Relaxed structures: InSb3Te6

Sheets with different numbers of (100) layers were taken from layered InSb3Te6, stacked as in the bulk. Indices refer to the conventional cell of the ordered crystal (Cm). Each sheet stands free in vacuum, and its atoms and in-plane lattice relaxed.

InSb3Te6 (Cm), relaxed in PBE+D3(BJ) (GPAW):
{"group": "Cm", "cell": {"a": 19.906, "b": 4.27, "c": 7.33, "beta": 97.67}, "sites": [["In", "2a", 0.4013, 0, 0.8021], ["Sb", "2a", 0.0976, 0, 0.7], ["Sb", "2a", 0.0989, 0.5, 0.2001], ["Sb", "2a", 0.3999, 0.5, 0.3012], ["Te", "2a", 0.1847, 0, 0.3951], ["Te", "2a", 0.1859, 0.5, 0.8959], ["Te", "2a", 0.3154, 0, 0.1033], ["Te", "2a", 0.3195, 0.5, 0.6076], ["Te", "2a", 0.4976, 0.5, 0.9922], ["Te", "2a", 0.4992, 0, 0.5026]]}
